Relaxed structures: GeSi2C2Sn

One point defect at a time was put into GeSi2C2Sn: Ge vacancy; H interstitial. The perfect cell has 24 atoms. Its lattice was held, and the atoms relaxed.

GeSi2C2Sn (P3m1), relaxed in PBEsol (GPAW):
{"group": "P3m1", "cell": {"a": 3.487, "c": 8.769}, "sites": [["C", "1b", "1/3", "2/3", 0.3513], ["C", "1c", "2/3", "1/3", 0.626], ["Ge", "1a", 0, 0, 0.0107], ["Si", "1b", "1/3", "2/3", 0.1351], ["Si", "1c", "2/3", "1/3", 0.4133], ["Sn", "1a", 0, 0, 0.7137]]}

A neutral Ge vacancy in GeSi2C2Sn (P3m1), 24-atom cell, relaxed in PBEsol (GPAW):
{"group": "P3m1", "cell": {"a": 6.973, "c": 8.769}, "sites": [["C", "1b", "1/3", "2/3", 0.3832], ["C", "1c", "2/3", "1/3", 0.6508], ["C", "3d", 0.1629, 0.3258, 0.6547], ["C", "3d", 0.3273, 0.1637, 0.3714], ["Ge", "3d", 0.0203, 0.5102, 0.9881], ["Si", "1b", "1/3", "2/3", 0.5971], ["Si", "1c", "2/3", "1/3", 0.8642], ["Si", "3d", 0.1262, 0.2524, 0.8681], ["Si", "3d", 0.3263, 0.1631, 0.5822], ["Sn", "1a", 0, 0, 0.2524], ["Sn", "3d", 0.0001, 0.5, 0.2902]]}

A neutral H interstitial in GeSi2C2Sn (P3m1), 24-atom cell, relaxed in PBEsol (GPAW):
25
Lattice="6.9734 0 0 -3.4867 6.0391 0 0 0 8.769" pbc="T T T"
Ge 1.706 3.01 0.014
Ge 3.406 5.956 0.014
Sn 5.15 2.985 2.534
Sn 1.662 2.972 2.622
Sn -0.09 6.011 2.597
Sn 3.417 6.013 2.622
C 5.145 0.98 3.332
C -0.089 3.993 3.332
C 3.413 3.988 3.337
C 1.67 0.968 3.425
Si 5.145 1.033 5.193
Si -0.135 3.966 5.193
Si 3.452 3.966 5.199
Si 1.662 0.973 5.347
C -0.165 2.028 5.707
C 3.474 2.024 5.739
C -1.829 4.917 5.739
C 1.659 5.001 5.762
H 1.624 0.995 7.016
Si 0.105 1.872 7.568
Si 3.444 1.999 7.632
Si -1.822 4.956 7.632
Si 1.639 5.012 7.652
Ge 5.287 2.906 8.702
Ge -0.116 6.026 8.752
